Tetragonal TiCoPdCu from first principles

TiCoPdCu was built from TiCoNiCu (P4mm; itself made from TiCu by substitution) by replacing Ni by Pd.

Structure relaxed by PBE in the program VASP. Also run on that structure: r2SCAN (VASP). Relaxed separately: the machine-learned potential PET-OMat-S.

Computing times, on virtual CPUs of a shared server
Method | k-points | One run
PBE (VASP) | 12×12×7 | 3.4 min on 1 CPU
r2SCAN (VASP) | 12×12×7 | 5.2 min on 2 CPUs
PET-OMat-S | n/a | under 1 s on 1 CPU
One run is the wall time to compute the 4-atom cell from scratch, at fixed geometry with those k-points, plus any analysis of its bands, orbitals and charges, which differs between methods.

The plasma energy is the unscreened one, from the bands' slopes on the Fermi surface, which was sampled on a fine grid of its own, and not on the k-mesh. It is not the plasmon's energy, which is shifted by transitions between bands. Among metals that have been measured, Drude fits to optical data mostly come within 10% of such values for simple and noble metals. They are up to about 40% lower for transition metals and their compounds, and lower still for strongly correlated ones. The mean over directions is a root mean square. Bulk TiCoPdCu was computed with parallel spins. At its relaxed geometry under PBE, the lower of two antiparallel starts ends within 15 meV per magnetic atom, so the true order is left open.

Formation energy (eV/atom): PBE gives −0.319, PET-OMat-S gives −0.324
Spin moment per atom (μB): PBE gives 0.04, r2SCAN gives 0.15
Volume per atom (Å³): PBE gives 13.36, PET-OMat-S gives 13.36
Drude plasma energy (mean over directions), in eV: PBE gives 2.86

It has no band gap in PBE.

At 0 K, PET-OMat-S finds almost no stiffness against one strain.

The crystal is tetragonal (P4mm). Its primitive cell in extended XYZ format, in Å:
4
Lattice="3.0758 0 0 0 3.0758 0 0 0 5.6488" pbc="T T T"
Ti 0 0 2.264
Co 1.538 1.538 3.51
Pd 1.538 1.538 0.676
Cu 0 0 4.848